Relaxed structures: Pb3ZrTi2O9

In Pb3ZrTi2O9, every Ti atom was replaced by Nb, Sn or Hf. Each began in the structure of Pb3ZrTi2O9, and the atoms and the lattice relaxed within its symmetry.

Pb3ZrTi2O9 (Pm), relaxed in PBE (CP2K):
{"group": "Pm", "cell": {"a": 6.063, "b": 3.97, "c": 9.125, "beta": 100.8}, "sites": [["O", "1a", 0.1565, 0, 0.3354], ["O", "1a", 0.4748, 0, 0.9862], ["O", "1a", 0.8381, 0, 0.6638], ["O", "1b", 0.1632, 0.5, 0.8263], ["O", "1b", 0.3129, 0.5, 0.1684], ["O", "1b", 0.4728, 0.5, 0.4907], ["O", "1b", 0.6716, 0.5, 0.8208], ["O", "1b", 0.8348, 0.5, 0.17], ["O", "1b", 0.9918, 0.5, 0.4992], ["Pb", "1a", 0.0808, 0, 0.0561], ["Pb", "1a", 0.4376, 0, 0.6986], ["Pb", "1a", 0.7667, 0, 0.3855], ["Ti", "1b", 0.2165, 0.5, 0.3633], ["Ti", "1b", 0.9086, 0.5, 0.6993], ["Zr", "1b", 0.5537, 0.5, 0.0266]]}

Pb3ZrNb2O9 (Pm), relaxed in PBEsol (VASP):
{"group": "Pm", "cell": {"a": 5.82, "b": 4.076, "c": 9.069, "beta": 108.66}, "sites": [["Nb", "1b", 0.1967, 0.5, 0.3519], ["Nb", "1b", 0.8553, 0.5, 0.6733], ["O", "1a", 0.1858, 0, 0.3488], ["O", "1a", 0.487, 0, 0], ["O", "1a", 0.8465, 0, 0.673], ["O", "1b", 0.0343, 0.5, 0.5176], ["O", "1b", 0.1677, 0.5, 0.8484], ["O", "1b", 0.3316, 0.5, 0.1733], ["O", "1b", 0.5304, 0.5, 0.5036], ["O", "1b", 0.6611, 0.5, 0.8272], ["O", "1b", 0.8494, 0.5, 0.1942], ["Pb", "1a", 0.076, 0, 0.016], ["Pb", "1a", 0.3933, 0, 0.6895], ["Pb", "1a", 0.7352, 0, 0.3586], ["Zr", "1b", 0.53, 0.5, 0.0148]]}

Pb3ZrNb2O9 (Pm), relaxed in PBE (CP2K):
{"group": "Pm", "cell": {"a": 5.903, "b": 4.137, "c": 9.211, "beta": 108.67}, "sites": [["Nb", "1b", 0.1962, 0.5, 0.3519], ["Nb", "1b", 0.8562, 0.5, 0.6734], ["O", "1a", 0.1869, 0, 0.3497], ["O", "1a", 0.4932, 0, 0.0065], ["O", "1a", 0.8483, 0, 0.6734], ["O", "1b", 0.0332, 0.5, 0.5171], ["O", "1b", 0.171, 0.5, 0.847], ["O", "1b", 0.3353, 0.5, 0.1755], ["O", "1b", 0.5291, 0.5, 0.5057], ["O", "1b", 0.6673, 0.5, 0.8308], ["O", "1b", 0.8501, 0.5, 0.1923], ["Pb", "1a", 0.071, 0, 0.0153], ["Pb", "1a", 0.3881, 0, 0.6854], ["Pb", "1a", 0.7246, 0, 0.3523], ["Zr", "1b", 0.5299, 0.5, 0.0138]]}

Pb3ZrSn2O9 (started in Amm2), relaxed in PBE (CP2K):
{"group": "Pm", "cell": {"a": 6.012, "b": 4.178, "c": 9.368, "beta": 108.69}, "sites": [["O", "1a", 0.1483, 0, 0.3358], ["O", "1a", 0.4892, 0, 0.9875], ["O", "1a", 0.7995, 0, 0.6383], ["O", "1b", 0.1708, 0.5, 0.8263], ["O", "1b", 0.3312, 0.5, 0.1481], ["O", "1b", 0.4765, 0.5, 0.5096], ["O", "1b", 0.6758, 0.5, 0.8169], ["O", "1b", 0.8461, 0.5, 0.1577], ["O", "1b", 0.954, 0.5, 0.4648], ["Pb", "1a", 0.088, 0, 0.9877], ["Pb", "1a", 0.3948, 0, 0.6441], ["Pb", "1a", 0.7378, 0, 0.3307], ["Sn", "1b", 0.1855, 0.5, 0.3179], ["Sn", "1b", 0.8555, 0.5, 0.657], ["Zr", "1b", 0.5373, 0.5, 0.9874]]}

Pb3ZrHf2O9 (Amm2), relaxed in PBEsol (VASP):
{"group": "Amm2", "cell": {"a": 4.103, "b": 17.479, "c": 5.939}, "sites": [["Hf", "4e", 0.5, 0.1666, 0.978], ["O", "2a", 0, 0, 0.5234], ["O", "4d", 0, 0.1691, 0.0188], ["O", "4e", 0.5, 0.0789, 0.7611], ["O", "4e", 0.5, 0.0889, 0.2562], ["O", "4e", 0.5, 0.2451, 0.2598], ["Pb", "2a", 0, 0, 0.92], ["Pb", "4d", 0, 0.1693, 0.4222], ["Zr", "2b", 0.5, 0, 0.474]]}

Pb3ZrHf2O9 (started in Amm2), relaxed in PBE (CP2K):
{"group": "Pm", "cell": {"a": 5.997, "b": 4.152, "c": 9.331, "beta": 108.73}, "sites": [["Hf", "1b", 0.2016, 0.5, 0.3462], ["Hf", "1b", 0.868, 0.5, 0.6793], ["O", "1a", 0.167, 0, 0.3509], ["O", "1a", 0.4917, 0, 0.0121], ["O", "1a", 0.8285, 0, 0.6742], ["O", "1b", 0.0007, 0.5, 0.5052], ["O", "1b", 0.1711, 0.5, 0.8523], ["O", "1b", 0.332, 0.5, 0.1732], ["O", "1b", 0.5083, 0.5, 0.5201], ["O", "1b", 0.6702, 0.5, 0.8361], ["O", "1b", 0.847, 0.5, 0.1891], ["Pb", "1a", 0.0866, 0, 0.0127], ["Pb", "1a", 0.4149, 0, 0.674], ["Pb", "1a", 0.754, 0, 0.352], ["Zr", "1b", 0.539, 0.5, 0.0128]]}

Pb3ZrNb2O9 (Pm), held on the lattice of Pb3ZrTi2O9, relaxed in PBEsol (VASP):
{"group": "Pm", "cell": {"a": 5.785, "b": 3.967, "c": 8.937, "beta": 105.54}, "sites": [["Nb", "1b", 0.2049, 0.5, 0.3532], ["Nb", "1b", 0.8525, 0.5, 0.6738], ["O", "1a", 0.1968, 0, 0.3495], ["O", "1a", 0.4798, 0, 0.9915], ["O", "1a", 0.8505, 0, 0.6745], ["O", "1b", 0.0401, 0.5, 0.5193], ["O", "1b", 0.1633, 0.5, 0.8476], ["O", "1b", 0.3361, 0.5, 0.1705], ["O", "1b", 0.5371, 0.5, 0.4995], ["O", "1b", 0.6484, 0.5, 0.8218], ["O", "1b", 0.8583, 0.5, 0.1945], ["Pb", "1a", 0.0733, 0, 0.011], ["Pb", "1a", 0.3669, 0, 0.6951], ["Pb", "1a", 0.7226, 0, 0.3652], ["Zr", "1b", 0.5499, 0.5, 0.0231]]}
